Relaxed structures: AlBNSb

In AlBNSb, every Al atom was replaced by Ga or In. Each began in the structure of AlBNSb, and the atoms and the lattice relaxed within its symmetry.

AlBNSb (Pmm2), unstable to distortion according to a learned potential, relaxed in rev-vdW-DF2 (VASP):
{"group": "Pmm2", "cell": {"a": 2.856, "b": 5.544, "c": 8.268}, "sites": [["Al", "1c", 0.5, 0, 0.5269], ["Al", "1d", 0.5, 0.5, 0.0896], ["B", "1a", 0, 0, 0.2276], ["B", "1b", 0, 0.5, 0.3964], ["N", "1b", 0, 0.5, 0.2346], ["N", "1c", 0.5, 0, 0.2955], ["Sb", "1a", 0, 0, 0.9438], ["Sb", "1d", 0.5, 0.5, 0.6189]]}

AlBNSb (Pmm2), unstable to distortion according to a learned potential, relaxed in vdW-DF-C09 (SIESTA):
{"group": "Pmm2", "cell": {"a": 2.868, "b": 5.477, "c": 8.204}, "sites": [["Al", "1c", 0.5, 0, 0.5282], ["Al", "1d", 0.5, 0.5, 0.0869], ["B", "1a", 0, 0, 0.2252], ["B", "1b", 0, 0.5, 0.3996], ["N", "1b", 0, 0.5, 0.2339], ["N", "1c", 0.5, 0, 0.2945], ["Sb", "1a", 0, 0, 0.9399], ["Sb", "1d", 0.5, 0.5, 0.6251]]}

GaBNSb (Pmm2), unstable to distortion according to a learned potential, relaxed in rev-vdW-DF2 (VASP):
{"group": "Pmm2", "cell": {"a": 2.812, "b": 5.795, "c": 8.331}, "sites": [["B", "1a", 0, 0, 0.2395], ["B", "1b", 0, 0.5, 0.3848], ["Ga", "1c", 0.5, 0, 0.5459], ["Ga", "1d", 0.5, 0.5, 0.0634], ["N", "1b", 0, 0.5, 0.2274], ["N", "1c", 0.5, 0, 0.3031], ["Sb", "1a", 0, 0, 0.9536], ["Sb", "1d", 0.5, 0.5, 0.6157]]}

GaBNSb (Pmm2), unstable to distortion according to a learned potential, relaxed in vdW-DF-C09 (SIESTA):
{"group": "Pmm2", "cell": {"a": 2.873, "b": 5.54, "c": 8.328}, "sites": [["B", "1a", 0, 0, 0.2276], ["B", "1b", 0, 0.5, 0.3992], ["Ga", "1c", 0.5, 0, 0.5315], ["Ga", "1d", 0.5, 0.5, 0.0788], ["N", "1b", 0, 0.5, 0.2377], ["N", "1c", 0.5, 0, 0.2921], ["Sb", "1a", 0, 0, 0.9449], ["Sb", "1d", 0.5, 0.5, 0.6215]]}

InBNSb (Pmm2), unstable to distortion according to a learned potential, relaxed in rev-vdW-DF2 (VASP):
{"group": "Pmm2", "cell": {"a": 2.875, "b": 6.084, "c": 8.608}, "sites": [["B", "1a", 0, 0, 0.2368], ["B", "1b", 0, 0.5, 0.3915], ["In", "1c", 0.5, 0, 0.5577], ["In", "1d", 0.5, 0.5, 0.0485], ["N", "1b", 0, 0.5, 0.2409], ["N", "1c", 0.5, 0, 0.2917], ["Sb", "1a", 0, 0, 0.9573], ["Sb", "1d", 0.5, 0.5, 0.6091]]}

InBNSb (Pmm2), unstable to distortion according to a learned potential, relaxed in vdW-DF-C09 (SIESTA):
{"group": "Pmm2", "cell": {"a": 2.927, "b": 5.806, "c": 8.609}, "sites": [["B", "1a", 0, 0, 0.218], ["B", "1b", 0, 0.5, 0.4117], ["In", "1c", 0.5, 0, 0.535], ["In", "1d", 0.5, 0.5, 0.0685], ["N", "1b", 0, 0.5, 0.2575], ["N", "1c", 0.5, 0, 0.2748], ["Sb", "1a", 0, 0, 0.943], ["Sb", "1d", 0.5, 0.5, 0.6249]]}

GaBNSb (Pmm2), held on the lattice of AlBNSb, relaxed in rev-vdW-DF2 (VASP):
{"group": "Pmm2", "cell": {"a": 2.856, "b": 5.544, "c": 8.268}, "sites": [["B", "1a", 0, 0, 0.2301], ["B", "1b", 0, 0.5, 0.3965], ["Ga", "1c", 0.5, 0, 0.5345], ["Ga", "1d", 0.5, 0.5, 0.0757], ["N", "1b", 0, 0.5, 0.237], ["N", "1c", 0.5, 0, 0.2934], ["Sb", "1a", 0, 0, 0.9447], ["Sb", "1d", 0.5, 0.5, 0.6214]]}

GaBNSb (Pmm2), held on the lattice of AlBNSb, relaxed in vdW-DF-C09 (SIESTA):
{"group": "Pmm2", "cell": {"a": 2.868, "b": 5.476, "c": 8.204}, "sites": [["B", "1a", 0, 0, 0.2266], ["B", "1b", 0, 0.5, 0.4008], ["Ga", "1c", 0.5, 0, 0.534], ["Ga", "1d", 0.5, 0.5, 0.0758], ["N", "1b", 0, 0.5, 0.237], ["N", "1c", 0.5, 0, 0.2917], ["Sb", "1a", 0, 0, 0.9406], ["Sb", "1d", 0.5, 0.5, 0.6268]]}
